Relaxed structures: BaSrTi2O6

The amount of N in BaSrTi2O6 was varied, by putting it in place of one O atom (site 3 of 3) in cells of 20 and 10 atoms. In each cell the atoms and the lattice relaxed.

N substituting for O (site 3 of 3) in BaSrTi2O6 (Amm2), 8.33% N, spin-polarized, relaxed in PBEsol (VASP):
20
Lattice="0 5.5918 0 -5.6004 0 0 0 0 7.9201" pbc="T T T"
Ba -5.599 0 0
O -2.863 0 0
Ba -2.801 2.796 0
O -0.034 2.796 0
Ti -2.752 0 2.008
O -4.261 1.409 2.048
O -1.45 1.396 2.037
Ti -5.554 2.796 2.022
O -4.261 4.183 2.048
O -1.45 4.196 2.037
Sr -5.588 0 3.96
N -2.86 0 3.96
Sr -2.774 2.796 3.96
O -0.077 2.796 3.96
Ti -2.752 0 5.912
O -4.261 1.409 5.872
O -1.45 1.396 5.883
Ti -5.554 2.796 5.898
O -4.261 4.183 5.872
O -1.45 4.196 5.883

N substituting for O (site 3 of 3) in BaSrTi2O6 (Amm2), 16.7% N, spin-polarized, relaxed in PBEsol (VASP):
10
Lattice="-2.7985 2.798 0 -2.7985 -2.798 0 0 0 7.963" pbc="T T T"
O -2.833 0 0
Ba -0.012 0 0
Ti -2.79 0 2.034
O -1.436 -1.397 2.06
O -1.436 1.397 2.06
N -2.839 0 3.982
Sr -0.009 0 3.982
O -1.436 -1.397 5.903
Ti -2.79 0 5.929
O -1.436 1.397 5.903
